Relaxed structures: Sc5Ru4Ga

One point defect at a time was put into Sc5Ru4Ga: Sc vacancy (site 2 of 3); Sc vacancy (site 3 of 3); Ru vacancy (site 2 of 2). The perfect cell has 40 atoms. Its lattice was held, and the atoms relaxed.

Sc5Ru4Ga (P4/mmm), relaxed in r2SCAN:
{"group": "P4/mmm", "cell": {"a": 3.238, "c": 16.014}, "sites": [["Ga", "1d", 0.5, 0.5, 0.5], ["Ru", "2h", 0.5, 0.5, 0.0996], ["Ru", "2h", 0.5, 0.5, 0.2996], ["Sc", "1a", 0, 0, 0], ["Sc", "2g", 0, 0, 0.1954], ["Sc", "2g", 0, 0, 0.3885]]}

Sc5Ru4Ga (P4/mmm), relaxed in r2SCAN+rVV10:
{"group": "P4/mmm", "cell": {"a": 3.227, "c": 15.967}, "sites": [["Ga", "1d", 0.5, 0.5, 0.5], ["Ru", "2h", 0.5, 0.5, 0.0996], ["Ru", "2h", 0.5, 0.5, 0.2995], ["Sc", "1a", 0, 0, 0], ["Sc", "2g", 0, 0, 0.1955], ["Sc", "2g", 0, 0, 0.3888]]}

A neutral Sc vacancy (site 2 of 3) in Sc5Ru4Ga (P4/mmm), 40-atom cell, relaxed in r2SCAN:
{"group": "I4mm", "cell": {"a": 6.477, "c": 32.028}, "sites": [["Ga", "8c", 0.2325, 0.2325, 0.7518], ["Ru", "8c", 0.2424, 0.2424, 0.9483], ["Ru", "8c", 0.2438, 0.2438, 0.3517], ["Ru", "8c", 0.2483, 0.2483, 0.1491], ["Ru", "8c", 0.2492, 0.2492, 0.5484], ["Sc", "2a", 0, 0, 0.097], ["Sc", "2a", 0, 0, 0.196], ["Sc", "2a", 0, 0, 0.305], ["Sc", "2a", 0, 0, 0.4028], ["Sc", "2a", 0, 0, 0.4984], ["Sc", "2a", 0, 0, 0.5962], ["Sc", "2a", 0, 0, 0.6914], ["Sc", "2a", 0, 0, 0.8171], ["Sc", "2a", 0, 0, 0.9984], ["Sc", "4b", 0, 0.5, 0.097], ["Sc", "4b", 0, 0.5, 0.1943], ["Sc", "4b", 0, 0.5, 0.3067], ["Sc", "4b", 0, 0.5, 0.4018], ["Sc", "4b", 0, 0.5, 0.4991]]}

A neutral Sc vacancy (site 2 of 3) in Sc5Ru4Ga (P4/mmm), 40-atom cell, relaxed in PBEsol:
{"group": "I4mm", "cell": {"a": 6.422, "c": 31.75}, "sites": [["Ga", "8c", 0.2348, 0.2348, 0.7518], ["Ru", "8c", 0.2421, 0.2421, 0.9483], ["Ru", "8c", 0.2441, 0.2441, 0.3519], ["Ru", "8c", 0.2484, 0.2484, 0.149], ["Ru", "8c", 0.2491, 0.2491, 0.5483], ["Sc", "2a", 0, 0, 0.097], ["Sc", "2a", 0, 0, 0.1961], ["Sc", "2a", 0, 0, 0.3051], ["Sc", "2a", 0, 0, 0.4029], ["Sc", "2a", 0, 0, 0.4986], ["Sc", "2a", 0, 0, 0.5965], ["Sc", "2a", 0, 0, 0.692], ["Sc", "2a", 0, 0, 0.8165], ["Sc", "2a", 0, 0, 0.9982], ["Sc", "4b", 0, 0.5, 0.0969], ["Sc", "4b", 0, 0.5, 0.1944], ["Sc", "4b", 0, 0.5, 0.3066], ["Sc", "4b", 0, 0.5, 0.4017], ["Sc", "4b", 0, 0.5, 0.4989]]}

A neutral Sc vacancy (site 2 of 3) in Sc5Ru4Ga (P4/mmm), 40-atom cell, relaxed in r2SCAN+rVV10:
{"group": "I4mm", "cell": {"a": 6.455, "c": 31.935}, "sites": [["Ga", "8c", 0.2335, 0.2335, 0.7518], ["Ru", "8c", 0.2421, 0.2421, 0.9483], ["Ru", "8c", 0.2443, 0.2443, 0.3519], ["Ru", "8c", 0.2484, 0.2484, 0.1491], ["Ru", "8c", 0.2492, 0.2492, 0.5484], ["Sc", "2a", 0, 0, 0.0971], ["Sc", "2a", 0, 0, 0.1962], ["Sc", "2a", 0, 0, 0.3049], ["Sc", "2a", 0, 0, 0.4028], ["Sc", "2a", 0, 0, 0.4985], ["Sc", "2a", 0, 0, 0.5964], ["Sc", "2a", 0, 0, 0.6917], ["Sc", "2a", 0, 0, 0.8165], ["Sc", "2a", 0, 0, 0.9984], ["Sc", "4b", 0, 0.5, 0.097], ["Sc", "4b", 0, 0.5, 0.1944], ["Sc", "4b", 0, 0.5, 0.3066], ["Sc", "4b", 0, 0.5, 0.4017], ["Sc", "4b", 0, 0.5, 0.499]]}

A neutral Sc vacancy (site 3 of 3) in Sc5Ru4Ga (P4/mmm), 40-atom cell, relaxed in r2SCAN:
{"group": "I4mm", "cell": {"a": 6.477, "c": 32.028}, "sites": [["Ga", "8c", 0.2108, 0.2108, 0.7574], ["Ru", "8c", 0.2472, 0.2472, 0.1498], ["Ru", "8c", 0.249, 0.249, 0.8482], ["Ru", "8c", 0.2493, 0.2493, 0.0489], ["Ru", "8c", 0.2497, 0.2497, 0.9486], ["Sc", "2a", 0, 0, 0.0978], ["Sc", "2a", 0, 0, 0.197], ["Sc", "2a", 0, 0, 0.3038], ["Sc", "2a", 0, 0, 0.4001], ["Sc", "2a", 0, 0, 0.4986], ["Sc", "2a", 0, 0, 0.596], ["Sc", "2a", 0, 0, 0.6906], ["Sc", "2a", 0, 0, 0.897], ["Sc", "2a", 0, 0, 0.9979], ["Sc", "4b", 0, 0.5, 0.0979], ["Sc", "4b", 0, 0.5, 0.1963], ["Sc", "4b", 0, 0.5, 0.3069], ["Sc", "4b", 0, 0.5, 0.4016], ["Sc", "4b", 0, 0.5, 0.4993]]}

A neutral Sc vacancy (site 3 of 3) in Sc5Ru4Ga (P4/mmm), 40-atom cell, relaxed in PBEsol:
{"group": "I4mm", "cell": {"a": 6.422, "c": 31.75}, "sites": [["Ga", "8c", 0.2124, 0.2124, 0.7574], ["Ru", "8c", 0.2472, 0.2472, 0.1498], ["Ru", "8c", 0.2486, 0.2486, 0.8482], ["Ru", "8c", 0.2493, 0.2493, 0.0489], ["Ru", "8c", 0.2499, 0.2499, 0.9485], ["Sc", "2a", 0, 0, 0.0979], ["Sc", "2a", 0, 0, 0.1974], ["Sc", "2a", 0, 0, 0.3036], ["Sc", "2a", 0, 0, 0.4001], ["Sc", "2a", 0, 0, 0.4987], ["Sc", "2a", 0, 0, 0.5961], ["Sc", "2a", 0, 0, 0.6908], ["Sc", "2a", 0, 0, 0.8969], ["Sc", "2a", 0, 0, 0.9979], ["Sc", "4b", 0, 0.5, 0.0979], ["Sc", "4b", 0, 0.5, 0.1965], ["Sc", "4b", 0, 0.5, 0.3067], ["Sc", "4b", 0, 0.5, 0.4016], ["Sc", "4b", 0, 0.5, 0.4993]]}

A neutral Sc vacancy (site 3 of 3) in Sc5Ru4Ga (P4/mmm), 40-atom cell, relaxed in r2SCAN+rVV10:
{"group": "I4mm", "cell": {"a": 6.455, "c": 31.935}, "sites": [["Ga", "8c", 0.2112, 0.2112, 0.7573], ["Ru", "8c", 0.2472, 0.2472, 0.1498], ["Ru", "8c", 0.2486, 0.2486, 0.8482], ["Ru", "8c", 0.2493, 0.2493, 0.0489], ["Ru", "8c", 0.2498, 0.2498, 0.9486], ["Sc", "2a", 0, 0, 0.0979], ["Sc", "2a", 0, 0, 0.1974], ["Sc", "2a", 0, 0, 0.3036], ["Sc", "2a", 0, 0, 0.4], ["Sc", "2a", 0, 0, 0.4987], ["Sc", "2a", 0, 0, 0.5961], ["Sc", "2a", 0, 0, 0.6907], ["Sc", "2a", 0, 0, 0.897], ["Sc", "2a", 0, 0, 0.9979], ["Sc", "4b", 0, 0.5, 0.098], ["Sc", "4b", 0, 0.5, 0.1965], ["Sc", "4b", 0, 0.5, 0.3067], ["Sc", "4b", 0, 0.5, 0.4015], ["Sc", "4b", 0, 0.5, 0.4993]]}

A neutral Ru vacancy (site 2 of 2) in Sc5Ru4Ga (P4/mmm), 40-atom cell, relaxed in r2SCAN:
{"group": "I4mm", "cell": {"a": 6.477, "c": 32.028}, "sites": [["Ga", "2a", 0, 0, 0.5013], ["Ga", "2a", 0, 0, 0.9981], ["Ga", "4b", 0, 0.5, 0.0005], ["Ru", "2a", 0, 0, 0.2008], ["Ru", "2a", 0, 0, 0.3002], ["Ru", "2a", 0, 0, 0.3993], ["Ru", "2a", 0, 0, 0.5991], ["Ru", "2a", 0, 0, 0.6997], ["Ru", "2a", 0, 0, 0.7997], ["Ru", "2a", 0, 0, 0.9007], ["Ru", "4b", 0, 0.5, 0.0992], ["Ru", "4b", 0, 0.5, 0.1993], ["Ru", "4b", 0, 0.5, 0.2998], ["Ru", "4b", 0, 0.5, 0.3999], ["Sc", "8c", 0.247, 0.247, 0.653], ["Sc", "8c", 0.2484, 0.2484, 0.4443], ["Sc", "8c", 0.2494, 0.2494, 0.0554], ["Sc", "8c", 0.2494, 0.2494, 0.8479], ["Sc", "8c", 0.2496, 0.2496, 0.7502]]}

A neutral Ru vacancy (site 2 of 2) in Sc5Ru4Ga (P4/mmm), 40-atom cell, relaxed in PBEsol:
{"group": "I4mm", "cell": {"a": 6.422, "c": 31.75}, "sites": [["Ga", "2a", 0, 0, 0.5017], ["Ga", "2a", 0, 0, 0.9979], ["Ga", "4b", 0, 0.5, 0.0005], ["Ru", "2a", 0, 0, 0.201], ["Ru", "2a", 0, 0, 0.3002], ["Ru", "2a", 0, 0, 0.3992], ["Ru", "2a", 0, 0, 0.599], ["Ru", "2a", 0, 0, 0.6995], ["Ru", "2a", 0, 0, 0.7997], ["Ru", "2a", 0, 0, 0.9009], ["Ru", "4b", 0, 0.5, 0.0993], ["Ru", "4b", 0, 0.5, 0.1993], ["Ru", "4b", 0, 0.5, 0.2998], ["Ru", "4b", 0, 0.5, 0.3999], ["Sc", "8c", 0.2479, 0.2479, 0.6528], ["Sc", "8c", 0.2482, 0.2482, 0.4445], ["Sc", "8c", 0.2487, 0.2487, 0.0555], ["Sc", "8c", 0.2494, 0.2494, 0.8478], ["Sc", "8c", 0.2497, 0.2497, 0.7502]]}

A neutral Ru vacancy (site 2 of 2) in Sc5Ru4Ga (P4/mmm), 40-atom cell, relaxed in r2SCAN+rVV10:
{"group": "I4mm", "cell": {"a": 6.455, "c": 31.935}, "sites": [["Ga", "2a", 0, 0, 0.5014], ["Ga", "2a", 0, 0, 0.9981], ["Ga", "4b", 0, 0.5, 0.0005], ["Ru", "2a", 0, 0, 0.2008], ["Ru", "2a", 0, 0, 0.3002], ["Ru", "2a", 0, 0, 0.3992], ["Ru", "2a", 0, 0, 0.5991], ["Ru", "2a", 0, 0, 0.6997], ["Ru", "2a", 0, 0, 0.7998], ["Ru", "2a", 0, 0, 0.9007], ["Ru", "4b", 0, 0.5, 0.0993], ["Ru", "4b", 0, 0.5, 0.1993], ["Ru", "4b", 0, 0.5, 0.2998], ["Ru", "4b", 0, 0.5, 0.3998], ["Sc", "8c", 0.2473, 0.2473, 0.6528], ["Sc", "8c", 0.2483, 0.2483, 0.4445], ["Sc", "8c", 0.2489, 0.2489, 0.0554], ["Sc", "8c", 0.2494, 0.2494, 0.8479], ["Sc", "8c", 0.2496, 0.2496, 0.7502]]}
